HfFe6Si6 (P6/mmm)

The starting structure is that of HfFe6Ge6 (P6/mmm), with Ge replaced by Si.

GPAW relaxed the cell in PBE, with GPAW's PBE PAW data sets, plane waves to 550 eV, Gaussian smearing of 0.1 eV. That geometry also served for r2SCAN (VASP). A copy was also relaxed with the machine-learned potential PET-OMat-S.

Computing times, on virtual CPUs of a shared server
Method | k-points | One run
PBE (GPAW) | 7×7×4 | 2.5 min on 8 CPUs
r2SCAN (VASP) | 7×7×4 | not given
PET-OMat-S | n/a | under 1 s on 1 CPU
One run is the wall time to compute the 13-atom cell from scratch, at fixed geometry with those k-points, plus any analysis of its bands, orbitals and charges, which differs between methods.

The density of states is a broadened average over interpolated bands, and can be 20% or more from the value at the Fermi level itself. Bulk HfFe6Si6 was computed with parallel spins. At its relaxed geometry under PBE, one antiparallel start ends about 20 meV per magnetic atom lower, so the moment, gap and stability given are not the ground state's.

The crystal is hexagonal (P6/mmm). Its primitive cell in extended XYZ format, in Å:
13
Lattice="4.8935 0 0 -2.4468 4.2379 0 0 0 7.7668" pbc="T T T"
Si 0 0 5.077
Si 2.447 1.413 0
Si 0 2.825 0
Si 2.447 1.413 3.883
Si 0 2.825 3.883
Si 0 0 2.69
Fe -1.223 2.119 1.941
Fe 2.447 0 1.941
Fe 1.223 2.119 1.941
Fe -1.223 2.119 5.826
Fe 2.447 0 5.826
Fe 1.223 2.119 5.826
Hf 0 0 0

Property | Method and value
Formation energy (eV/atom) | PBE gives −0.471, PET-OMat-S gives −0.480
Spin moment per atom (μB) | PBE gives 0.57, r2SCAN gives 0.93
Volume per atom (Å³) | PBE gives 12.39, PET-OMat-S gives 12.27
Bulk modulus (GPa) | PET-OMat-S gives 179
Density of states within 0.4 eV of E_F (states/eV per atom) | PBE gives 0.83, r2SCAN gives 0.52

It has no band gap in PBE, and the states at the Fermi level are mainly Fe d.

At 0 K, PET-OMat-S finds no imaginary vibration in a supercell of 52 atoms.